Computed properties of Nb2CoIrSi2 (P-4m2)

Nb2CoIrSi2 was derived from NbCoSi (F-43m) by making a 1 + 1 superlattice of Co and Ir (001) planes (on the ordered crystal's own axes).

Method
HSE06: hybrid DFT (VASP), gave the structure
G0W0@HSE06: many-body GW (VASP), at the HSE06 geometry
r2SCAN: meta-GGA DFT (VASP), relaxed for itself

Computing times, on virtual CPUs of a shared Intel Xeon server
Method | k-points | One run
HSE06 (VASP) | 3×3×2 | not given
r2SCAN (VASP) | 7×7×5 | not given
MS2 (GPAW) | 7×7×5 | 4.2 min on 2 CPUs
MS-B86bl (VASP) | 7×7×5 | not given
N12-SX (VASP) | 4×4×3 | not given
G0W0@HSE06 (VASP) | 4×4×3 | not given
evGW@r2SCAN (VASP) | 4×4×3 | not given
RPA@r2SCAN (VASP) | n/a | not given
One run is the wall time to compute the 6-atom cell from scratch, at fixed geometry with those k-points, plus any analysis of its bands, orbitals and charges, which differs between methods. Semilocal runs correct the energies, forces and stresses of HSE06 (VASP) for a coarse k-mesh, and a single run's time leaves them out. The RPA's time for a cell covers about twenty starts of its program, on the primitive cell and several k-meshes, which count as one run.

The G0W0@HSE06 k-mesh misses a band edge, which was reached by a step of 0.09 eV along the r2SCAN bands. The properties listed below are for a state with no moment on Co. Spin-orbit coupling is left out of the properties listed below, though the crystal holds Ir. The HSE06 k-mesh is coarse, which can put its gap about 0.1 eV off.

Structure
The crystal is tetragonal, P-4m2 (No. 115), with a = 4.041 Å, c = 5.769 Å. Its sites are Si 2g (1/2, 0, 0.249); Ir 1c (1/2, 1/2, 1/2); Co 1a (0, 0, 0); Nb 2g (0, 1/2, 0.227).

Properties
Property | HSE06 | G0W0@HSE06 | r2SCAN
Band gap (eV) | 0.96 | 0.68 | 0.58
Formation energy (eV/atom) | −0.731 | n/a | −0.728
Volume per atom (Å³) | 15.70 | n/a | 15.96
Bulk modulus (GPa) | 222 | n/a | 212
Harmonic-mean hole mass (m_e) | n/a | n/a | 0.31
Shear modulus (GPa) | 109 | n/a | 103

In HSE06 the gap is indirect; the conduction edge is mainly Nb d. evGW@r2SCAN tends to overestimate gaps. The self-consistent evGW@r2SCAN in the program VASP gives a band gap of 0.55 eV. Local-orbital LDA in the program SIESTA disagrees on the band gap, giving 0.25 eV. All-electron PBEsol in the program Elk disagrees on the band gap, giving 0.30 eV.

Stability
At 0 K, PBEsol in the program VASP finds no imaginary vibration at the zone centre. The RPA's numerical error is about 5 meV per atom in a crystal with a clear gap and 15 in one without, or at times three times that, so it doesn't resolve smaller differences. Its formation energies count from magnetic elements whose own energies can be 0.1 to 0.2 eV per atom off. In RPA@r2SCAN (VASP), at the HSE06 geometry, this crystal's formation energy from the elements is −0.606 eV/atom.